Cubic LuPdZnAl from first principles

This crystal was derived from ScPdZnAl (F-43m; itself made from ScAg2In by substitution) by replacing Sc by Lu.

Structure relaxed by PBE in the program VASP. Relaxed separately: the machine-learned potential MACE-MPA-0.

Computing times, on virtual CPUs of a shared server
Method | k-points | One run
PBE (VASP) | 10×10×10 | not given
r2SCAN (GPAW) | 10×10×10 | 4.5 min on 4 CPUs
MACE-MPA-0 | n/a | under 1 s on 1 CPU
One run is the wall time to compute the 4-atom cell from scratch, at fixed geometry with those k-points, plus any analysis of its bands, orbitals and charges, which differs between methods.

The density of states is a broadened average over interpolated bands, and can be 20% or more from the value at the Fermi level itself. The Fermi velocity is from interpolated bands, which at times puts it 10 to 20% too low.

The crystal is cubic (F-43m). Its primitive cell in fractional coordinates:
a, b, c = 4.628, 4.628, 4.628 Å; α, β, γ = 60°, 60°, 60°
Al 0 0 0
Lu 0.5 0.5 0.5
Zn 0.75 0.75 0.75
Pd 0.25 0.25 0.25

Formation energy (eV/atom): PBE gives −0.622, MACE-MPA-0 gives −0.634
Volume per atom (Å³): PBE gives 17.52, MACE-MPA-0 gives 17.56
Bulk modulus (GPa): PBE gives 100, MACE-MPA-0 gives 103
Density of states at E_F (states/eV per atom): PBE gives 0.41
Shear modulus (GPa): PBE gives 23, MACE-MPA-0 gives 14
Debye temperature from elasticity (K): PBE gives 209, MACE-MPA-0 gives 163
Highest phonon at Γ (cm⁻¹): PBE gives 203, MACE-MPA-0 gives 213
Mean Fermi velocity (10⁵ m/s): PBE gives 6.4

It has no band gap in PBE.

At 0 K, PBE finds no imaginary vibration at the zone centre, though MACE-MPA-0 finds it unstable, with imaginary vibration in a supercell of 32 atoms (down to 36i cm⁻¹).